Relaxed structures: MoSeTe

In MoSeTe, one Te atom in 16 was replaced by P or S. All runs used one cell of 48 atoms, in which the atoms and the lattice relaxed.

MoSeTe (R3m), relaxed in r2SCAN+D3(BJ) (VASP):
{"group": "R3m", "cell": {"a": 3.423, "c": 20.267}, "sites": [["Mo", "3a", 0, 0, 0.6626], ["Se", "3a", 0, 0, 0.2504], ["Te", "3a", 0, 0, 0.4207]]}

P substituting for Te in MoSeTe (R3m), 1 in 16, relaxed in r2SCAN+D3(BJ) (VASP):
{"group": "R3m", "cell": {"a": 13.674, "c": 20.082}, "sites": [["Mo", "3a", 0, 0, 0.1632], ["Mo", "9b", 0.0005, 0.5003, 0.163], ["Mo", "9b", 0.0802, 0.1604, 0.8284], ["Mo", "9b", 0.1663, 0.0831, 0.4971], ["Mo", "18c", 0.0833, 0.4159, 0.8297], ["P", "3a", 0, 0, 0.9024], ["Se", "3a", 0, 0, 0.7445], ["Se", "9b", 0.083, 0.1661, 0.4172], ["Se", "9b", 0.1663, 0.0832, 0.0836], ["Se", "9b", 0.1668, 0.3337, 0.0843], ["Se", "18c", 0.0839, 0.4165, 0.4169], ["Te", "9b", 0.0003, 0.5001, 0.9221], ["Te", "9b", 0.0837, 0.1675, 0.5892], ["Te", "9b", 0.1675, 0.0838, 0.2554], ["Te", "18c", 0.0002, 0.2464, 0.9214]]}

P substituting for Te in MoSeTe (R3m), 1 in 16, relaxed in PBE+D3(BJ) (VASP):
{"group": "R3m", "cell": {"a": 13.565, "c": 19.544}, "sites": [["Mo", "3a", 0, 0, 0.413], ["Mo", "9b", 0.0004, 0.5002, 0.4128], ["Mo", "9b", 0.0803, 0.1607, 0.0787], ["Mo", "9b", 0.1663, 0.0831, 0.7467], ["Mo", "18c", 0.0835, 0.416, 0.0795], ["P", "3a", 0, 0, 0.1564], ["Se", "3a", 0, 0, 0.9921], ["Se", "9b", 0.0831, 0.1663, 0.6639], ["Se", "9b", 0.166, 0.083, 0.3302], ["Se", "9b", 0.1668, 0.3336, 0.3311], ["Se", "18c", 0.084, 0.4169, 0.6638], ["Te", "9b", 0.0002, 0.5001, 0.1752], ["Te", "9b", 0.0837, 0.1675, 0.8423], ["Te", "9b", 0.1675, 0.0837, 0.5087], ["Te", "18c", 0.0002, 0.2466, 0.1747]]}

S substituting for Te in MoSeTe (R3m), 1 in 16, relaxed in r2SCAN+D3(BJ) (VASP):
{"group": "R3m", "cell": {"a": 13.64, "c": 20.263}, "sites": [["Mo", "3a", 0, 0, 0.4145], ["Mo", "9b", 0.0804, 0.1608, 0.078], ["Mo", "9b", 0.1669, 0.0834, 0.747], ["Mo", "9b", 0.167, 0.3341, 0.7459], ["Mo", "18c", 0.0837, 0.4161, 0.0804], ["S", "3a", 0, 0, 0.1505], ["Se", "3a", 0, 0, 0.9945], ["Se", "9b", 0.0006, 0.5003, 0.0015], ["Se", "9b", 0.0832, 0.1664, 0.6676], ["Se", "9b", 0.1658, 0.0829, 0.3346], ["Se", "18c", 0.0005, 0.2503, 0.0003], ["Te", "9b", 0.0003, 0.5001, 0.1719], ["Te", "9b", 0.0841, 0.1682, 0.8381], ["Te", "9b", 0.1677, 0.0839, 0.5057], ["Te", "18c", 0.0003, 0.246, 0.1707]]}

S substituting for Te in MoSeTe (R3m), 1 in 16, relaxed in PBE+D3(BJ) (VASP):
{"group": "R3m", "cell": {"a": 13.529, "c": 19.733}, "sites": [["Mo", "3a", 0, 0, 0.1643], ["Mo", "9b", 0.0805, 0.1609, 0.8282], ["Mo", "9b", 0.1668, 0.0834, 0.4966], ["Mo", "9b", 0.167, 0.3341, 0.4958], ["Mo", "18c", 0.0838, 0.4162, 0.8301], ["S", "3a", 0, 0, 0.9037], ["Se", "3a", 0, 0, 0.7418], ["Se", "9b", 0.0006, 0.5003, 0.7483], ["Se", "9b", 0.0833, 0.1665, 0.4144], ["Se", "9b", 0.1655, 0.0828, 0.0813], ["Se", "18c", 0.0006, 0.2502, 0.7473], ["Te", "9b", 0.0001, 0.5001, 0.925], ["Te", "9b", 0.084, 0.168, 0.5912], ["Te", "9b", 0.1676, 0.0838, 0.259], ["Te", "18c", 0.0003, 0.2464, 0.9241]]}
